Relaxed structures: MnAl2Te4

Shear strain was applied to MnAl2Te4 between [001] and [110]. The strain is the decrease of the right angle between them, in hundredths of a radian. Only the atoms relaxed in the strained cells.

MnAl2Te4 (I-42m), spin-polarized, relaxed in HSE06 (our DFT code):
{"group": "I-42m", "cell": {"a": 5.957, "c": 12.664}, "sites": [["Al", "4d", 0, 0.5, 0.25], ["Mn", "2a", 0, 0, 0], ["Te", "8i", 0.2319, 0.2319, 0.3753]]}

MnAl2Te4 (I-42m), spin-polarized, relaxed in PBEsol (our DFT code):
{"group": "I-42m", "cell": {"a": 5.889, "c": 12.215}, "sites": [["Al", "4d", 0, 0.5, 0.25], ["Mn", "2a", 0, 0, 0], ["Te", "8i", 0.2297, 0.2297, 0.3822]]}

MnAl2Te4 (I-42m), spin-polarized, relaxed in r2SCAN (our DFT code):
{"group": "I-42m", "cell": {"a": 5.96, "c": 12.579}, "sites": [["Al", "4d", 0, 0.5, 0.25], ["Mn", "2a", 0, 0, 0], ["Te", "8i", 0.2333, 0.2333, 0.3768]]}

MnAl2Te4 (I-42m), spin-polarized, relaxed in r2SCAN+rVV10 (our DFT code):
{"group": "I-42m", "cell": {"a": 5.929, "c": 12.428}, "sites": [["Al", "4d", 0, 0.5, 0.25], ["Mn", "2a", 0, 0, 0], ["Te", "8i", 0.2308, 0.2308, 0.3785]]}

MnAl2Te4 (I-42m), spin-polarized, relaxed in HISS (our DFT code):
{"group": "I-42m", "cell": {"a": 5.941, "c": 12.63}, "sites": [["Al", "4d", 0, 0.5, 0.25], ["Mn", "2a", 0, 0, 0], ["Te", "8i", 0.2312, 0.2312, 0.3748]]}

MnAl2Te4 (I-42m), spin-polarized, relaxed in LDA (SIESTA):
{"group": "I-42m", "cell": {"a": 5.862, "c": 12.069}, "sites": [["Al", "4d", 0, 0.5, 0.25], ["Mn", "2a", 0, 0, 0], ["Te", "8i", 0.2282, 0.2282, 0.3839]]}

MnAl2Te4 (I-42m), +1.12% shear strain between [001] and [110], spin-polarized, relaxed in HSE06 (our DFT code):
{"group": "Cm", "cell": {"a": 8.425, "b": 8.425, "c": 7.566, "beta": 123.19}, "sites": [["Al", "4b", 0.0001, 0.2505, 0.5], ["Mn", "2a", 0.0017, 0, 0], ["Te", "2a", 0.358, 0.5, 0.2505], ["Te", "2a", 0.393, 0, 0.2482], ["Te", "4b", 0.3736, 0.2319, 0.7506]]}

MnAl2Te4 (I-42m), +1.12% shear strain between [001] and [110], spin-polarized, relaxed in PBEsol (our DFT code):
{"group": "Cm", "cell": {"a": 8.328, "b": 8.328, "c": 7.354, "beta": 123.85}, "sites": [["Al", "4b", 0.0002, 0.2504, 0.5], ["Mn", "2a", 0.0017, 0, 0], ["Te", "2a", 0.3485, 0.5, 0.2364], ["Te", "2a", 0.3882, 0, 0.2346], ["Te", "4b", 0.3806, 0.2297, 0.7645]]}

MnAl2Te4 (I-42m), +1.12% shear strain between [001] and [110], spin-polarized, relaxed in r2SCAN (our DFT code):
{"group": "Cm", "cell": {"a": 8.429, "b": 8.428, "c": 7.532, "beta": 123.38}, "sites": [["Al", "4b", 0.0001, 0.2505, 0.5], ["Mn", "2a", 0.0017, 0, 0], ["Te", "2a", 0.3577, 0.5, 0.2474], ["Te", "2a", 0.3901, 0, 0.2454], ["Te", "4b", 0.3751, 0.2333, 0.7536]]}

MnAl2Te4 (I-42m), +1.12% shear strain between [001] and [110], spin-polarized, relaxed in r2SCAN+rVV10 (our DFT code):
{"group": "Cm", "cell": {"a": 8.385, "b": 8.384, "c": 7.457, "beta": 123.57}, "sites": [["Al", "4b", 0.0002, 0.2504, 0.5], ["Mn", "2a", 0.0017, 0, 0], ["Te", "2a", 0.3534, 0.5, 0.244], ["Te", "2a", 0.3908, 0, 0.2422], ["Te", "4b", 0.3769, 0.2308, 0.7569]]}

MnAl2Te4 (I-42m), +1.12% shear strain between [001] and [110], spin-polarized, relaxed in HISS (our DFT code):
{"group": "Cm", "cell": {"a": 8.403, "b": 8.403, "c": 7.545, "beta": 123.19}, "sites": [["Al", "4b", 0, 0.2506, 0.5], ["Mn", "2a", 0.0018, 0, 0], ["Te", "2a", 0.3579, 0.5, 0.2516], ["Te", "2a", 0.3942, 0, 0.2493], ["Te", "4b", 0.373, 0.2313, 0.7496]]}

MnAl2Te4 (I-42m), +2.25% shear strain between [001] and [110], spin-polarized, relaxed in HSE06 (our DFT code):
{"group": "Cm", "cell": {"a": 8.426, "b": 8.425, "c": 7.526, "beta": 122.74}, "sites": [["Al", "4b", 0.4998, 0.2489, 0.5], ["Mn", "2a", 0.4966, 0.5, 0.0001], ["Te", "2a", 0.1067, 0.5, 0.7529], ["Te", "2a", 0.1406, 0, 0.7483], ["Te", "4b", 0.1282, 0.268, 0.2493]]}

MnAl2Te4 (I-42m), +2.25% shear strain between [001] and [110], spin-polarized, relaxed in PBEsol (our DFT code):
{"group": "Cm", "cell": {"a": 8.328, "b": 8.328, "c": 7.315, "beta": 123.4}, "sites": [["Al", "4b", 0.4996, 0.2493, 0.5], ["Mn", "2a", 0.4966, 0.5, 0.0002], ["Te", "2a", 0.1117, 0.5, 0.7662], ["Te", "2a", 0.1504, 0, 0.7626], ["Te", "4b", 0.1211, 0.2702, 0.2355]]}

MnAl2Te4 (I-42m), +2.25% shear strain between [001] and [110], spin-polarized, relaxed in r2SCAN (our DFT code):
{"group": "Cm", "cell": {"a": 8.429, "b": 8.428, "c": 7.492, "beta": 122.93}, "sites": [["Al", "4b", 0.4998, 0.2491, 0.5], ["Mn", "2a", 0.4966, 0.5, 0.0001], ["Te", "2a", 0.1096, 0.5, 0.7555], ["Te", "2a", 0.1411, 0, 0.7516], ["Te", "4b", 0.1266, 0.2666, 0.2464]]}

MnAl2Te4 (I-42m), +2.25% shear strain between [001] and [110], spin-polarized, relaxed in r2SCAN+rVV10 (our DFT code):
{"group": "Cm", "cell": {"a": 8.385, "b": 8.384, "c": 7.417, "beta": 123.12}, "sites": [["Al", "4b", 0.4996, 0.2492, 0.5], ["Mn", "2a", 0.4967, 0.5, 0.0001], ["Te", "2a", 0.109, 0.5, 0.7587], ["Te", "2a", 0.1455, 0, 0.755], ["Te", "4b", 0.1248, 0.2691, 0.2431]]}

MnAl2Te4 (I-42m), +2.25% shear strain between [001] and [110], spin-polarized, relaxed in HISS (our DFT code):
{"group": "Cm", "cell": {"a": 8.403, "b": 8.403, "c": 7.506, "beta": 122.74}, "sites": [["Al", "4b", 0.4999, 0.2489, 0.5], ["Mn", "2a", 0.4965, 0.5, 0.0001], ["Te", "2a", 0.1055, 0.5, 0.7518], ["Te", "2a", 0.1407, 0, 0.7472], ["Te", "4b", 0.1288, 0.2687, 0.2504]]}

MnAl2Te4 (I-42m), +3.38% shear strain between [001] and [110], spin-polarized, relaxed in HSE06 (our DFT code):
{"group": "Cm", "cell": {"a": 8.426, "b": 8.425, "c": 7.487, "beta": 122.29}, "sites": [["Al", "4b", 0.4998, 0.2484, 0.5], ["Mn", "2a", 0.4948, 0.5, 0.0003], ["Te", "2a", 0.1064, 0.5, 0.754], ["Te", "2a", 0.1391, 0, 0.7472], ["Te", "4b", 0.13, 0.268, 0.2493]]}

MnAl2Te4 (I-42m), +3.38% shear strain between [001] and [110], spin-polarized, relaxed in PBEsol (our DFT code):
{"group": "Cm", "cell": {"a": 8.329, "b": 8.328, "c": 7.276, "beta": 122.96}, "sites": [["Al", "4b", 0.4994, 0.2489, 0.5], ["Mn", "2a", 0.4949, 0.5, 0.0004], ["Te", "2a", 0.1116, 0.5, 0.7671], ["Te", "2a", 0.1492, 0, 0.7616], ["Te", "4b", 0.1227, 0.2701, 0.2355]]}

MnAl2Te4 (I-42m), +3.38% shear strain between [001] and [110], spin-polarized, relaxed in r2SCAN (our DFT code):
{"group": "Cm", "cell": {"a": 8.43, "b": 8.428, "c": 7.453, "beta": 122.48}, "sites": [["Al", "4b", 0.4996, 0.2486, 0.5], ["Mn", "2a", 0.495, 0.5, 0.0003], ["Te", "2a", 0.1096, 0.5, 0.7565], ["Te", "2a", 0.1399, 0, 0.7505], ["Te", "4b", 0.1282, 0.2666, 0.2463]]}

MnAl2Te4 (I-42m), +3.38% shear strain between [001] and [110], spin-polarized, relaxed in r2SCAN+rVV10 (our DFT code):
{"group": "Cm", "cell": {"a": 8.386, "b": 8.384, "c": 7.378, "beta": 122.67}, "sites": [["Al", "4b", 0.4995, 0.2488, 0.5], ["Mn", "2a", 0.4948, 0.5, 0.0003], ["Te", "2a", 0.1087, 0.5, 0.7595], ["Te", "2a", 0.1443, 0, 0.7541], ["Te", "4b", 0.1265, 0.269, 0.243]]}

MnAl2Te4 (I-42m), +3.38% shear strain between [001] and [110], spin-polarized, relaxed in HISS (our DFT code):
{"group": "Cm", "cell": {"a": 8.404, "b": 8.403, "c": 7.466, "beta": 122.29}, "sites": [["Al", "4b", 0.4998, 0.2483, 0.5], ["Mn", "2a", 0.4948, 0.5, 0.0003], ["Te", "2a", 0.1052, 0.5, 0.7529], ["Te", "2a", 0.1392, 0, 0.746], ["Te", "4b", 0.1305, 0.2686, 0.2504]]}

MnAl2Te4 (I-42m), +3.38% shear strain between [001] and [110], spin-polarized, relaxed in LDA (SIESTA):
{"group": "Cm", "cell": {"a": 8.292, "b": 8.291, "c": 7.206, "beta": 123.17}, "sites": [["Al", "4b", 0.4988, 0.2492, 0.5], ["Mn", "2a", 0.4955, 0.5, 0.0003], ["Te", "2a", 0.1125, 0.5, 0.7701], ["Te", "2a", 0.1535, 0, 0.7654], ["Te", "4b", 0.1204, 0.2717, 0.2321]]}
